Computed properties of Pb3HgSSe3 (Pm)

This crystal was built from Cd3HgSSe3 (Pm; itself made from CdSe by substitution) by replacing Cd by Pb.

Structure relaxed by HSE06 in the program VASP. Relaxed separately: r2SCAN (VASP) and the machine-learned potential PET-OMAD-S.

Computing times, on virtual CPUs of a shared Intel Xeon server
Method | k-points | One run
HSE06 (VASP) | 2×3×2 | not given
r2SCAN (VASP) | 4×6×4 | not given
GLLB-SC (GPAW) | 4×6×4 | 73 s on 6 CPUs
LMBJ (VASP) | 4×6×4 | not given
M06-HF (VASP) | 2×4×2 | not given
PET-OMAD-S | n/a | under 1 s on 1 CPU
One run is the wall time to compute the 8-atom cell from scratch, at fixed geometry with those k-points, plus any analysis of its bands, orbitals and charges, which differs between methods. Semilocal runs correct the energies, forces and stresses of HSE06 (VASP) for a coarse k-mesh, and a single run's time leaves them out.

The cell's proportions changed by 40% as it relaxed. A machine-learned potential finds that this structure, once disturbed, distorts and gains at least 44 meV per atom. Spin-orbit coupling is left out of the properties listed below, though the crystal holds Hg and Pb. The formation energy's elemental references include the S8 molecule. Optical values are for the mean permittivity over polarisations, from direct transitions, broadened by 0.1 eV or more, and lack excitons, local fields and phonons. They have a k-mesh of their own (6×10×6), which can leave them a few per cent off. For HSE06 they come from its own bands, often on a coarser mesh. The onset of absorption is not the band gap. In tests on known crystals, it was typically 23% too low in PBEsol and 8% too low in r2SCAN, but 9% too high with the hybrid HSE06. The HSE06 k-mesh is coarse, which can put its gap about 0.1 eV off.

The crystal is monoclinic (Pm). Its primitive cell in POSCAR format:
Pb3HgSSe3
1.0
6.3087 0 -0.0123
0 4.523 0
-0.0177 0 9.4303
S Se Pb Hg
1 3 3 1
Direct
0.0871 0 0.6576
0.0822 0.5 0.1604
0.5998 0.5 0.801
0.5747 0 0.3662
0.5419 0.5 0.1718
0.0572 0.5 0.8247
0.0538 0 0.3532
0.4998 0 0.6651

At 0 K, PBEsol in the program VASP finds a vibration that is very soft or unstable.

Property | Method and value
Band gap (eV) | HSE06 gives 1.06, r2SCAN gives 0.58
Formation energy (eV/atom) | HSE06 gives −0.409, r2SCAN gives −0.443, PET-OMAD-S gives −0.328
Volume per atom (Å³) | HSE06 gives 33.64, r2SCAN gives 33.46, PET-OMAD-S gives 32.03
Onset of strong absorption (10 per μm), in eV | HSE06 gives 2.36, r2SCAN gives 1.88

In HSE06 the gap is indirect; the conduction edge is mainly Hg s and Se p. M06-HF typically makes a semiconductor's gap 4.5 eV too wide. The hybrid M06-HF in the program VASP disagrees on the band gap, giving 5.60 eV. PBEsol in the program VASP disagrees on the band gap, giving 0.17 eV.